Relaxed structures: YAgSe2

In YAgSe2, every Se atom was replaced by S or Te. Each began in the structure of YAgSe2, and the atoms and the lattice relaxed within its symmetry.

YAgSe2 (Pmm2), relaxed in PBEsol (Quantum ESPRESSO):
{"group": "Pmm2", "cell": {"a": 4.184, "b": 5.275, "c": 4.087}, "sites": [["Ag", "1a", 0, 0, 0.0039], ["Se", "1b", 0, 0.5, 0.7428], ["Se", "1c", 0.5, 0, 0.3949], ["Y", "1d", 0.5, 0.5, 0.2045]]}

YAgSe2 (Pmm2), relaxed in optB88-vdW (VASP):
{"group": "Pmm2", "cell": {"a": 4.22, "b": 5.415, "c": 4.147}, "sites": [["Ag", "1a", 0, 0, 0.9892], ["Se", "1b", 0, 0.5, 0.7503], ["Se", "1c", 0.5, 0, 0.3881], ["Y", "1d", 0.5, 0.5, 0.2185]]}

YAgSe2 (Pmm2), relaxed in MS0 (VASP):
{"group": "Pmm2", "cell": {"a": 4.244, "b": 5.372, "c": 4.194}, "sites": [["Ag", "1a", 0, 0, 0.0061], ["Se", "1b", 0, 0.5, 0.7558], ["Se", "1c", 0.5, 0, 0.3728], ["Y", "1d", 0.5, 0.5, 0.2114]]}

YAgSe2 (Pmm2), relaxed in PBE0 (VASP):
{"group": "Pmm2", "cell": {"a": 4.222, "b": 5.409, "c": 4.15}, "sites": [["Ag", "1a", 0, 0, 0.9842], ["Se", "1b", 0, 0.5, 0.7591], ["Se", "1c", 0.5, 0, 0.3752], ["Y", "1d", 0.5, 0.5, 0.2276]]}

YAgS2 (Pmm2), relaxed in PBEsol (Quantum ESPRESSO):
{"group": "Pmm2", "cell": {"a": 3.993, "b": 5.161, "c": 3.901}, "sites": [["Ag", "1a", 0, 0, 0.9844], ["S", "1b", 0, 0.5, 0.7535], ["S", "1c", 0.5, 0, 0.3798], ["Y", "1d", 0.5, 0.5, 0.2283]]}

YAgS2 (Pmm2), relaxed in optB88-vdW (VASP):
{"group": "Pmm2", "cell": {"a": 4.025, "b": 5.276, "c": 3.955}, "sites": [["Ag", "1a", 0, 0, 0.9679], ["S", "1b", 0, 0.5, 0.7611], ["S", "1c", 0.5, 0, 0.3748], ["Y", "1d", 0.5, 0.5, 0.2422]]}

YAgS2 (Pmm2), relaxed in MS0 (VASP):
{"group": "Pmm2", "cell": {"a": 4.06, "b": 5.249, "c": 4.0}, "sites": [["Ag", "1a", 0, 0, 0.9818], ["S", "1b", 0, 0.5, 0.7654], ["S", "1c", 0.5, 0, 0.3601], ["Y", "1d", 0.5, 0.5, 0.2388]]}

YAgTe2 (Pmm2), relaxed in PBEsol (Quantum ESPRESSO):
{"group": "Pmm2", "cell": {"a": 4.419, "b": 5.593, "c": 4.393}, "sites": [["Ag", "1a", 0, 0, 0.0107], ["Te", "1b", 0, 0.5, 0.7344], ["Te", "1c", 0.5, 0, 0.4044], ["Y", "1d", 0.5, 0.5, 0.1967]]}

YAgTe2 (Pmm2), relaxed in optB88-vdW (VASP):
{"group": "Pmm2", "cell": {"a": 4.487, "b": 5.741, "c": 4.465}, "sites": [["Ag", "1a", 0, 0, 0.005], ["Te", "1b", 0, 0.5, 0.7433], ["Te", "1c", 0.5, 0, 0.3905], ["Y", "1d", 0.5, 0.5, 0.2073]]}

YAgTe2 (Pmm2), relaxed in MS0 (VASP):
{"group": "Pmm2", "cell": {"a": 4.496, "b": 5.655, "c": 4.532}, "sites": [["Ag", "1a", 0, 0, 0.0245], ["Te", "1b", 0, 0.5, 0.7464], ["Te", "1c", 0.5, 0, 0.3797], ["Y", "1d", 0.5, 0.5, 0.1954]]}

YAgTe2 (Pmm2), relaxed in PBE0 (VASP):
{"group": "Pmm2", "cell": {"a": 4.505, "b": 5.72, "c": 4.476}, "sites": [["Ag", "1a", 0, 0, 0.0069], ["Te", "1b", 0, 0.5, 0.7492], ["Te", "1c", 0.5, 0, 0.3808], ["Y", "1d", 0.5, 0.5, 0.2092]]}

YAgS2 (Pmm2), held on the lattice of YAgSe2, relaxed in r2SCAN (VASP):
{"group": "Pmm2", "cell": {"a": 4.202, "b": 5.458, "c": 4.144}, "sites": [["Ag", "1a", 0, 0, 0.9809], ["S", "1b", 0, 0.5, 0.7815], ["S", "1c", 0.5, 0, 0.3295], ["Y", "1d", 0.5, 0.5, 0.2542]]}

YAgS2 (Pmm2), held on the lattice of YAgSe2, relaxed in PBEsol (Quantum ESPRESSO):
{"group": "Pmm2", "cell": {"a": 4.18, "b": 5.281, "c": 4.085}, "sites": [["Ag", "1a", 0, 0, 0.0074], ["S", "1b", 0, 0.5, 0.771], ["S", "1c", 0.5, 0, 0.3468], ["Y", "1d", 0.5, 0.5, 0.221]]}

YAgS2 (Pmm2), held on the lattice of YAgSe2, relaxed in optB88-vdW (VASP):
{"group": "Pmm2", "cell": {"a": 4.215, "b": 5.423, "c": 4.145}, "sites": [["Ag", "1a", 0, 0, 0.9885], ["S", "1b", 0, 0.5, 0.7758], ["S", "1c", 0.5, 0, 0.3426], ["Y", "1d", 0.5, 0.5, 0.2393]]}

YAgS2 (Pmm2), held on the lattice of YAgSe2, relaxed in MS0 (VASP):
{"group": "Pmm2", "cell": {"a": 4.246, "b": 5.371, "c": 4.195}, "sites": [["Ag", "1a", 0, 0, 0.0099], ["S", "1b", 0, 0.5, 0.7851], ["S", "1c", 0.5, 0, 0.3305], ["Y", "1d", 0.5, 0.5, 0.2206]]}
